Magnetic moments of W3Cr3B (Fd-3m)

The starting structure is that of W3Mn3C (Fd-3m), with Mn replaced by Cr, and C replaced by B.

VASP relaxed the atoms and the lattice in PBE, with PBE PAW potentials (B, Cr_pv, W_sv), a 520 eV cutoff, Gaussian smearing of 0.1 eV and 4×4×4 k-points along the computed cell's own vectors. The spins are collinear and spin–orbit coupling is left out, so no moment has an orbital part. An atom's moment is the part within a sphere round it, so the atoms' moments needn't add up to the cell's.

Computing times, on virtual CPUs of a shared server
Method | k-points | Work | Runs | Total CPU time
PBE (VASP) | 4×4×4 | 1 cell of 28 atoms, relaxed | 4 | 6.6 h
A total includes any relaxation, mostly from another method's geometry, and further runs for band edges, spin states, other properties or references, whose cells and meshes can differ.

The PBE formation energy is against the pure elements, each relaxed by the same method, and has no fitted corrections. In a test on known compounds, such values lay typically 0.05 eV per atom from measured enthalpies, and over 0.18 in one case of ten. It doesn't show whether the crystal is stable against other compounds.

The crystal is cubic, Fd-3m (No. 227, origin choice 1), with a = 11.318 Å. These and the sites are of the conventional cell, and the computed one has 28 atoms.

Element | Site | Position | Spin moment in PBE (μB)
B | 16c | 0.1250, 0.1250, 0.1250 | 0.00
Cr | 16d | 0.1250, 0.1250, 0.6250 | 0.00
Cr | 32e | 0.0807, 0.0807, 0.4193 | 0.00
W | 48f | 0, 0, 0.1966 | 0.00

Net spin moment of the 28-atom cell: PBE gives 0.01 μB
Formation energy: PBE gives 0.000 eV/atom
Volume: PBE gives 12.95 Å³ per atom

In PBE the state given has no atom with a moment of 0.1 μB or more, and no gap or one of under 0.1 eV. Its spins started with sizes of 3 μB on Cr. The crystal was first relaxed from a start with parallel spins, and two other patterns of signs were then tried at that geometry. Both ended with much the same moments as the first. An order that wasn't tried may lie lower. The relaxation kept the symmetry of the atoms and their starting spins. Any distortions of under 0.02 Å were then averaged out.